Relaxed structures: ScAlN2

A uniaxial stress strained ScAlN2 along [0001]. Positive strain is tensile. The atoms and the rest of the lattice relaxed, so that the only stress is the imposed one.

ScAlN2 (P3m1), -0.75% uniaxial strain along [0001], relaxed in r2SCAN:
{"group": "P3m1", "cell": {"a": 3.331, "c": 5.128}, "sites": [["Al", "1a", 0, 0, 0.5007], ["N", "1a", 0, 0, 0.8659], ["N", "1c", "2/3", "1/3", 0.4068], ["Sc", "1c", "2/3", "1/3", 0.9867]]}

ScAlN2 (P3m1), -0.75% uniaxial strain along [0001], relaxed in PBEsol:
{"group": "P3m1", "cell": {"a": 3.336, "c": 5.061}, "sites": [["Al", "1a", 0, 0, 0.4981], ["N", "1a", 0, 0, 0.8697], ["N", "1c", "2/3", "1/3", 0.4079], ["Sc", "1c", "2/3", "1/3", 0.9843]]}

ScAlN2 (P3m1), +0.75% uniaxial strain along [0001], relaxed in r2SCAN:
{"group": "P3m1", "cell": {"a": 3.314, "c": 5.205}, "sites": [["Al", "1a", 0, 0, 0.5023], ["N", "1a", 0, 0, 0.8632], ["N", "1c", "2/3", "1/3", 0.4048], ["Sc", "1c", "2/3", "1/3", 0.9897]]}

ScAlN2 (P3m1), +0.75% uniaxial strain along [0001], relaxed in PBEsol:
{"group": "P3m1", "cell": {"a": 3.32, "c": 5.138}, "sites": [["Al", "1a", 0, 0, 0.5001], ["N", "1a", 0, 0, 0.8668], ["N", "1c", "2/3", "1/3", 0.4055], ["Sc", "1c", "2/3", "1/3", 0.9877]]}

ScAlN2 (P3m1), +1.5% uniaxial strain along [0001], relaxed in r2SCAN:
{"group": "P3m1", "cell": {"a": 3.307, "c": 5.244}, "sites": [["Al", "1a", 0, 0, 0.5031], ["N", "1a", 0, 0, 0.862], ["N", "1c", "2/3", "1/3", 0.4039], ["Sc", "1c", "2/3", "1/3", 0.9911]]}

ScAlN2 (P3m1), +1.5% uniaxial strain along [0001], relaxed in PBEsol:
{"group": "P3m1", "cell": {"a": 3.312, "c": 5.176}, "sites": [["Al", "1a", 0, 0, 0.5009], ["N", "1a", 0, 0, 0.8654], ["N", "1c", "2/3", "1/3", 0.4044], ["Sc", "1c", "2/3", "1/3", 0.9892]]}

ScAlN2 (P3m1), +1.5% uniaxial strain along [0001], other dimensions held, relaxed in r2SCAN:
{"group": "P3m1", "cell": {"a": 3.322, "c": 5.244}, "sites": [["Al", "1a", 0, 0, 0.503], ["N", "1a", 0, 0, 0.8626], ["N", "1c", "2/3", "1/3", 0.4041], ["Sc", "1c", "2/3", "1/3", 0.9902]]}

ScAlN2 (P3m1), +1.5% uniaxial strain along [0001], other dimensions held, relaxed in PBEsol:
{"group": "P3m1", "cell": {"a": 3.328, "c": 5.176}, "sites": [["Al", "1a", 0, 0, 0.5009], ["N", "1a", 0, 0, 0.8661], ["N", "1c", "2/3", "1/3", 0.4047], ["Sc", "1c", "2/3", "1/3", 0.9883]]}
